Fe8Co2AlSn (I4/mmm)

Fe8Co2AlSn was derived from Fe4CoGa (P4/mmm) by replacing 50% of the Ga by Sn in an ordered pattern, then replacing Ga by Al.

We optimised the atoms and lattice with plane-wave r2SCAN, keeping the symmetry. For comparison we relaxed it with the hybrid HSE06 and PBEsol.

Computing times, on virtual CPUs of a shared AMD EPYC server
Method | k-points | One run
r2SCAN | 8×8×8 | 1.9 min on 2 CPUs
PBEsol | 8×8×8 | 2.3 min on 1 CPU
r2SCAN+rVV10 | 8×8×8 | 64 s on 2 CPUs
HSEsol | 8×8×8 | 2.1 min on 16 CPUs
HSE06 | 8×8×8 | 2 min on 16 CPUs
PBEsol+DMFT (w2dynamics) | 8×8×8 | not given
One run is the wall time to compute the 12-atom cell from scratch, at fixed geometry with those k-points, plus any analysis of its bands, orbitals and charges, which differs between methods. DMFT's k-points and times are for primitive cells, which can have fewer atoms, and one run covers its bands and all the iterations of its loop.

r2SCAN tends to overstate a metal's moments. HSE06 tends to make a metal's bands too wide and its moments too large, so a GGA is often nearer to measurement. Bulk Fe8Co2AlSn was computed with parallel spins. At its relaxed geometry under PBEsol, the lower of two antiparallel starts ends within 15 meV per magnetic atom, so the true order is left open. That test may not hold for r2SCAN, which finds much larger moments.

The crystal is tetragonal (I4/mmm). Its primitive cell in POSCAR format:
Fe8Co2AlSn
1.0
-2.9798 2.9798 0
-2.9798 -2.9798 0
2.9798 0 8.4236
Fe Co Sn Al
8 2 1 1
Direct
0.1578 0.1578 0.3156
0.6578 0.6578 0.3156
0.3422 0.3422 0.6844
0.8422 0.8422 0.6844
0.0788 0.5788 0.1576
0.5817 0.0817 0.1635
0.4212 0.9212 0.8424
0.9183 0.4183 0.8365
0 0 0
0.5 0.5 0
0.25 0.75 0.5
0.75 0.25 0.5

Formation energy (eV/atom): r2SCAN gives −0.012, HSE06 gives −0.081, PBEsol gives −0.013
Spin moment per atom (μB): r2SCAN gives 2.03, HSE06 gives 2.23, PBEsol gives 1.58
Volume per atom (Å³): r2SCAN gives 12.47, HSE06 gives 13.09, PBEsol gives 11.67
Bulk modulus (GPa): PBEsol gives 172

It has no band gap in r2SCAN, and the states at the Fermi level are mainly Fe d. It has none in HSEsol or HSE06 either. The machine-learned potential PET-OMat-S disagrees on the bulk modulus, giving 115 GPa. Dynamical mean-field theory (PBEsol+DMFT in w2dynamics; U = 7.3 eV and J = 0.88 eV on Co d; U = 6.6 eV and J = 0.82 eV on Fe d) describes the paramagnet at 600 K. Such results depend on U and J. The paramagnet is a bad metal, in which d electrons of Fe scatter too strongly to form quasiparticles, so it has no mass enhancement. It has unscreened d moments of up to 2.4 μB.

At 0 K, r2SCAN finds no imaginary vibration at the zone centre.